Relaxed structures: Hf4ZnGa

Films of Hf4ZnGa with (101) faces were cut to different thicknesses. Each has the bulk's composition, and bare surfaces. The in-plane lattice was held at the bulk's, and all atoms relaxed.

Hf4ZnGa (P4/mcc), relaxed in PBEsol:
{"group": "P4/mcc", "cell": {"a": 6.721, "c": 5.035}, "sites": [["Ga", "2c", 0.5, 0.5, 0.25], ["Hf", "8m", 0.1522, 0.3483, 0], ["Zn", "2a", 0, 0, 0.25]]}

The (101) surface of Hf4ZnGa (P4/mcc), 4.0 Å film, relaxed in r2SCAN:
12
Lattice="6.7278 0 0 0 8.4795 0 0 0 15.8186" pbc="T T F"
Zn 0.038 7.812 6.63
Hf 4.131 0.819 6.697
Ga 3.367 3.558 6.672
Hf 0.881 5.084 6.879
Hf 1.14 1.896 7.394
Hf 4.499 6.107 7.394
Hf 5.588 3.47 8.424
Hf 2.229 7.738 8.425
Hf 5.847 0.282 8.94
Ga 3.36 1.808 9.147
Hf 2.597 4.546 9.122
Zn 6.69 6.033 9.189

The (101) surface of Hf4ZnGa (P4/mcc), 4.0 Å film, relaxed in PBEsol:
12
Lattice="6.72 0 0 0 8.3974 0 0 0 15.8186" pbc="T T F"
Ga 3.36 3.536 6.647
Zn 0.057 7.763 6.631
Hf 4.121 0.812 6.709
Hf 0.915 5.048 6.893
Hf 1.153 1.895 7.441
Hf 4.492 6.06 7.397
Hf 5.567 3.418 8.378
Hf 2.228 7.651 8.421
Hf 5.805 0.265 8.926
Hf 2.599 4.501 9.109
Ga 3.36 1.778 9.172
Zn 6.663 5.948 9.187

The (101) surface of Hf4ZnGa (P4/mcc), 6.1 Å film, relaxed in r2SCAN:
18
Lattice="6.7278 0 0 0 8.4795 0 0 0 17.8435" pbc="T T F"
Hf 4.341 0.708 6.717
Ga 3.38 3.39 6.708
Hf 0.997 4.924 6.737
Zn 0.012 7.618 6.773
Hf 4.408 5.957 7.344
Hf 1.024 1.717 7.36
Hf 5.712 3.429 8.551
Hf 2.394 7.673 8.563
Ga 3.315 1.904 8.922
Zn 6.704 6.144 8.922
Hf 5.712 0.38 9.293
Hf 2.394 4.615 9.28
Hf 1.024 2.092 10.483
Hf 4.408 6.331 10.499
Ga 3.38 0.419 11.135
Hf 4.341 3.101 11.126
Zn 0.012 4.67 11.07
Hf 0.997 7.364 11.106

The (101) surface of Hf4ZnGa (P4/mcc), 6.1 Å film, relaxed in PBEsol:
18
Lattice="6.72 0 0 0 8.3974 0 0 0 17.8435" pbc="T T F"
Hf 4.347 0.663 6.746
Ga 3.376 3.337 6.719
Hf 1.011 4.845 6.766
Zn 0.018 7.53 6.791
Hf 1.009 1.692 7.38
Hf 4.392 5.885 7.371
Hf 5.702 3.405 8.554
Hf 2.389 7.602 8.563
Ga 3.31 1.886 8.922
Zn 6.698 6.085 8.922
Hf 5.702 0.366 9.289
Hf 2.389 4.567 9.28
Hf 1.009 2.08 10.463
Hf 4.392 6.284 10.473
Ga 3.376 0.435 11.125
Hf 4.347 3.109 11.098
Zn 0.018 4.639 11.052
Hf 1.011 7.324 11.078

The (101) surface of Hf4ZnGa (P4/mcc), 8.1 Å film, relaxed in r2SCAN:
24
Lattice="6.7278 0 0 0 8.4795 0 0 0 19.8685" pbc="T T F"
Hf 4.174 0.83 6.646
Ga 3.306 3.5 6.7
Hf 0.862 5.05 6.712
Zn 6.642 7.744 6.736
Hf 1.046 1.829 7.365
Hf 4.392 6.059 7.378
Hf 5.659 3.477 8.485
Hf 2.276 7.75 8.524
Ga 3.324 1.953 8.93
Zn 6.691 6.158 8.956
Hf 5.693 0.349 9.231
Hf 2.337 4.582 9.251
Hf 1.035 1.903 10.638
Hf 4.391 6.149 10.618
Ga 3.404 0.298 10.939
Zn 0.037 4.573 10.912
Hf 4.452 2.981 11.345
Hf 1.069 7.254 11.384
Hf 5.682 0.423 12.503
Hf 2.335 4.672 12.49
Zn 0.086 2.987 13.133
Hf 2.553 1.421 13.223
Hf 5.866 5.681 13.156
Ga 3.422 7.231 13.169

The (101) surface of Hf4ZnGa (P4/mcc), 8.1 Å film, relaxed in PBEsol:
24
Lattice="6.72 0 0 0 8.3974 0 0 0 19.8685" pbc="T T F"
Hf 4.155 0.722 6.695
Ga 3.327 3.415 6.729
Hf 0.889 4.933 6.763
Zn 6.638 7.628 6.795
Hf 1.038 1.77 7.391
Hf 4.362 5.961 7.426
Hf 5.66 3.43 8.512
Hf 2.274 7.66 8.554
Ga 3.323 1.923 8.934
Zn 6.68 6.091 8.961
Hf 5.683 0.337 9.256
Hf 2.332 4.525 9.273
Hf 1.037 1.893 10.613
Hf 4.388 6.102 10.596
Ga 3.397 0.307 10.934
Zn 0.04 4.536 10.907
Hf 4.446 2.968 11.315
Hf 1.06 7.197 11.356
Hf 2.358 4.666 12.442
Hf 5.682 0.459 12.478
Zn 0.082 3 13.073
Hf 5.831 5.694 13.106
Ga 3.393 7.212 13.139
Hf 2.565 1.508 13.174
